Relaxed structures: BiVO4

A uniaxial stress strained BiVO4 along [001]. Positive strain is tensile. The atoms and the rest of the lattice relaxed, so that the only stress is the imposed one.

BiVO4 (I41/amd), +1.5% uniaxial strain along [001], relaxed in r2SCAN (VASP):
{"group": "I4_1/amd", "origin": 2, "cell": {"a": 7.271, "c": 6.551}, "sites": [["Bi", "4b", 0, 0.25, 0.375], ["O", "16h", 0, 0.0683, 0.7068], ["V", "4a", 0, 0.25, 0.875]]}

BiVO4 (I41/amd), +1.5% uniaxial strain along [001], relaxed in revTPSS (VASP):
{"group": "I4_1/amd", "origin": 2, "cell": {"a": 7.312, "c": 6.536}, "sites": [["Bi", "4b", 0, 0.25, 0.375], ["O", "16h", 0, 0.0678, 0.7037], ["V", "4a", 0, 0.25, 0.875]]}

BiVO4 (I41/amd), +3% uniaxial strain along [001], relaxed in r2SCAN (VASP):
{"group": "I4_1/amd", "origin": 2, "cell": {"a": 7.234, "c": 6.647}, "sites": [["Bi", "4b", 0, 0.25, 0.375], ["O", "16h", 0, 0.0678, 0.7082], ["V", "4a", 0, 0.25, 0.875]]}

BiVO4 (I41/amd), +3% uniaxial strain along [001], relaxed in PBEsol (VASP):
{"group": "I4_1/amd", "origin": 2, "cell": {"a": 7.227, "c": 6.605}, "sites": [["Bi", "4b", 0, 0.25, 0.375], ["O", "16h", 0, 0.0679, 0.7071], ["V", "4a", 0, 0.25, 0.875]]}

BiVO4 (I41/amd), +3% uniaxial strain along [001], relaxed in revTPSS (VASP):
{"group": "I4_1/amd", "origin": 2, "cell": {"a": 7.275, "c": 6.632}, "sites": [["Bi", "4b", 0, 0.25, 0.375], ["O", "16h", 0, 0.0675, 0.7049], ["V", "4a", 0, 0.25, 0.875]]}

BiVO4 (I41/amd), +4.5% uniaxial strain along [001], relaxed in r2SCAN (VASP):
{"group": "I4_1/amd", "origin": 2, "cell": {"a": 7.199, "c": 6.744}, "sites": [["Bi", "4b", 0, 0.25, 0.375], ["O", "16h", 0, 0.0672, 0.7098], ["V", "4a", 0, 0.25, 0.875]]}

BiVO4 (I41/amd), +4.5% uniaxial strain along [001], relaxed in PBEsol (VASP):
{"group": "I4_1/amd", "origin": 2, "cell": {"a": 7.191, "c": 6.701}, "sites": [["Bi", "4b", 0, 0.25, 0.375], ["O", "16h", 0, 0.0673, 0.7086], ["V", "4a", 0, 0.25, 0.875]]}

BiVO4 (I41/amd), +4.5% uniaxial strain along [001], relaxed in revTPSS (VASP):
{"group": "I4_1/amd", "origin": 2, "cell": {"a": 7.24, "c": 6.729}, "sites": [["Bi", "4b", 0, 0.25, 0.375], ["O", "16h", 0, 0.067, 0.7064], ["V", "4a", 0, 0.25, 0.875]]}

BiVO4 (I41/amd), +4.5% uniaxial strain along [001], other dimensions held, relaxed in r2SCAN (VASP):
{"group": "I4_1/amd", "origin": 2, "cell": {"a": 7.309, "c": 6.744}, "sites": [["Bi", "4b", 0, 0.25, 0.375], ["O", "16h", 0, 0.0688, 0.7098], ["V", "4a", 0, 0.25, 0.875]]}

BiVO4 (I41/amd), +4.5% uniaxial strain along [001], other dimensions held, relaxed in PBEsol (VASP):
{"group": "I4_1/amd", "origin": 2, "cell": {"a": 7.304, "c": 6.701}, "sites": [["Bi", "4b", 0, 0.25, 0.375], ["O", "16h", 0, 0.0689, 0.7087], ["V", "4a", 0, 0.25, 0.875]]}

BiVO4 (I41/amd), +4.5% uniaxial strain along [001], other dimensions held, relaxed in revTPSS (VASP):
{"group": "I4_1/amd", "origin": 2, "cell": {"a": 7.35, "c": 6.729}, "sites": [["Bi", "4b", 0, 0.25, 0.375], ["O", "16h", 0, 0.0685, 0.7065], ["V", "4a", 0, 0.25, 0.875]]}
